Relaxed structures: ZrTaIr2Si2

One point defect at a time was put into ZrTaIr2Si2: Zr vacancy; Ir-on-Zr antisite; Ir vacancy (site 2 of 2). The perfect cell has 24 atoms. Its lattice was held, and the atoms relaxed.

ZrTaIr2Si2 (Pmn21), relaxed in r2SCAN:
{"group": "Pmn2_1", "cell": {"a": 3.863, "b": 6.475, "c": 7.343}, "sites": [["Ir", "2a", 0, 0.1016, 0.565], ["Ir", "2a", 0, 0.6016, 0.9363], ["Si", "2a", 0, 0.4726, 0.6203], ["Si", "2a", 0, 0.9816, 0.8784], ["Ta", "2a", 0, 0.7281, 0.3225], ["Zr", "2a", 0, 0.23, 0.1775]]}

A neutral Zr vacancy in ZrTaIr2Si2 (Pmn21), 24-atom cell, relaxed in r2SCAN:
23
Lattice="-3.8631 6.4755 0 -3.8631 -6.4755 0 3.8631 0 7.3429" pbc="T T T"
Ir -5.759 -0.7 0.475
Ir -1.967 -0.7 0.475
Si -2 -3.132 0.918
Si -1.864 3.344 0.918
Zr -3.863 1.491 1.291
Ta 0 -1.746 2.298
Ta -3.863 -1.734 2.372
Si -5.879 0.225 2.683
Si -1.847 0.225 2.683
Ir -1.919 -3.868 3.216
Ir -1.944 2.608 3.216
Ir -3.863 0.607 4.145
Ir 0 0.612 4.164
Si 0 -3.417 4.518
Si 0 3.015 4.572
Zr -2.002 -1.449 4.966
Zr -1.861 5.026 4.966
Ta -1.936 1.762 6.065
Ta 1.936 1.762 6.065
Si 0 -0.143 6.431
Si -3.863 -0.047 6.649
Ir 0 -2.659 6.841
Ir 0 3.91 6.884

A neutral Zr vacancy in ZrTaIr2Si2 (Pmn21), 24-atom cell, relaxed in PBE:
23
Lattice="-3.8844 6.4953 0 -3.8844 -6.4953 0 3.8844 0 7.3867" pbc="T T T"
Ir -5.792 -0.698 0.472
Ir -1.977 -0.698 0.472
Si -2.012 -3.15 0.926
Si -1.873 3.345 0.926
Zr -3.884 1.488 1.299
Ta 0 -1.754 2.316
Ta -3.884 -1.74 2.394
Si -5.908 0.221 2.698
Si -1.861 0.221 2.698
Ir -1.928 -3.876 3.238
Ir -1.956 2.619 3.238
Ir -3.884 0.609 4.166
Ir 0 0.609 4.181
Si 0 -3.417 4.554
Si 0 3.032 4.601
Zr -2.018 -1.45 4.994
Zr -1.866 5.046 4.994
Ta -1.944 1.766 6.1
Ta 1.944 1.766 6.1
Si 0 -0.145 6.462
Si -3.884 -0.038 6.683
Ir 0 -2.665 6.887
Ir 0 3.916 6.932

A neutral Ir-on-Zr antisite in ZrTaIr2Si2 (Pmn21), 24-atom cell, relaxed in r2SCAN:
24
Lattice="-3.8631 6.4755 0 -3.8631 -6.4755 0 3.8631 0 7.3429" pbc="T T T"
Ir -5.775 -0.661 0.479
Ir -1.952 -0.661 0.479
Si -1.959 -3.097 0.895
Si -1.904 3.379 0.895
Ir -3.863 -5.139 1.23
Zr -3.863 1.486 1.296
Ta 0 -1.717 2.341
Ta -3.863 -1.786 2.419
Si -5.8 0.155 2.746
Si -1.926 0.155 2.746
Ir -1.989 -3.902 3.171
Ir -1.874 2.574 3.171
Ir 0 0.673 4.121
Ir -3.863 0.65 4.2
Si 0 -3.421 4.472
Si 0 3.068 4.631
Zr -1.931 -1.476 4.958
Zr -1.932 5 4.958
Ta -1.939 1.771 6.084
Ta 1.939 1.771 6.084
Si 0 -0.092 6.439
Si -3.863 -0.079 6.538
Ir 0 -2.607 6.871
Ir 0 3.957 6.894

A neutral Ir-on-Zr antisite in ZrTaIr2Si2 (Pmn21), 24-atom cell, relaxed in PBE:
24
Lattice="-3.8844 6.4953 0 -3.8844 -6.4953 0 3.8844 0 7.3867" pbc="T T T"
Ir -5.807 -0.659 0.479
Ir -1.962 -0.659 0.479
Si -1.97 -3.114 0.901
Si -1.914 3.381 0.901
Ir -3.884 -5.14 1.232
Zr -3.884 1.485 1.305
Ta -3.884 -1.794 2.436
Ta 0 -1.725 2.355
Si -5.827 0.15 2.763
Si -1.942 0.15 2.763
Ir -1.997 -3.91 3.194
Ir -1.887 2.585 3.194
Ir 0 0.668 4.138
Ir -3.884 0.651 4.222
Si 0 -3.422 4.507
Si 0 3.082 4.66
Zr -1.944 -1.478 4.988
Zr -1.94 5.017 4.988
Ta -1.95 1.776 6.12
Ta 1.95 1.776 6.12
Si 0 -0.09 6.47
Si -3.884 -0.08 6.572
Ir 0 -2.613 6.913
Ir 0 3.963 6.942

A neutral Ir vacancy (site 2 of 2) in ZrTaIr2Si2 (Pmn21), 24-atom cell, relaxed in r2SCAN:
23
Lattice="-3.8631 6.4755 0 -3.8631 -6.4755 0 3.8631 0 7.3429" pbc="T T T"
Ir -5.795 -0.662 0.481
Ir -1.932 -0.615 0.467
Si -1.932 -3.055 0.935
Si -1.932 3.408 0.869
Zr -3.822 -4.974 1.352
Zr -3.904 1.501 1.352
Ta -3.881 -1.745 2.319
Ta 0.018 -1.745 2.319
Si -5.795 0.148 2.835
Si -1.932 0.09 2.776
Ir -1.932 2.591 3.203
Ir -3.84 0.631 4.151
Ir -0.023 0.631 4.151
Si -0.123 -3.465 4.477
Si 0.123 3.011 4.477
Zr -1.932 -1.54 4.985
Zr -1.932 4.948 5.006
Ta -1.932 1.812 6.042
Ta 1.932 1.769 6.077
Si -3.84 -0.101 6.456
Si -0.023 -0.101 6.456
Ir 0.013 -2.561 6.861
Ir -0.013 3.915 6.861

A neutral Ir vacancy (site 2 of 2) in ZrTaIr2Si2 (Pmn21), 24-atom cell, relaxed in PBE:
23
Lattice="-3.8844 6.4953 0 -3.8844 -6.4953 0 3.8844 0 7.3867" pbc="T T T"
Ir -5.827 -0.658 0.478
Ir -1.942 -0.618 0.466
Si -1.942 3.413 0.878
Si -1.942 -3.075 0.964
Zr -3.847 -4.995 1.358
Zr -3.921 1.5 1.358
Ta -3.905 -1.751 2.336
Ta 0.02 -1.751 2.336
Si -1.942 0.087 2.789
Si -5.827 0.158 2.846
Ir -1.942 2.602 3.226
Ir -3.861 0.631 4.172
Ir -0.023 0.631 4.172
Si -0.131 -3.469 4.5
Si 0.131 3.027 4.5
Zr -1.942 -1.536 5.017
Zr -1.942 4.967 5.029
Ta -1.942 1.826 6.08
Ta 1.942 1.774 6.116
Si -3.864 -0.101 6.49
Si -0.021 -0.101 6.49
Ir 0.016 -2.577 6.906
Ir -0.016 3.919 6.906
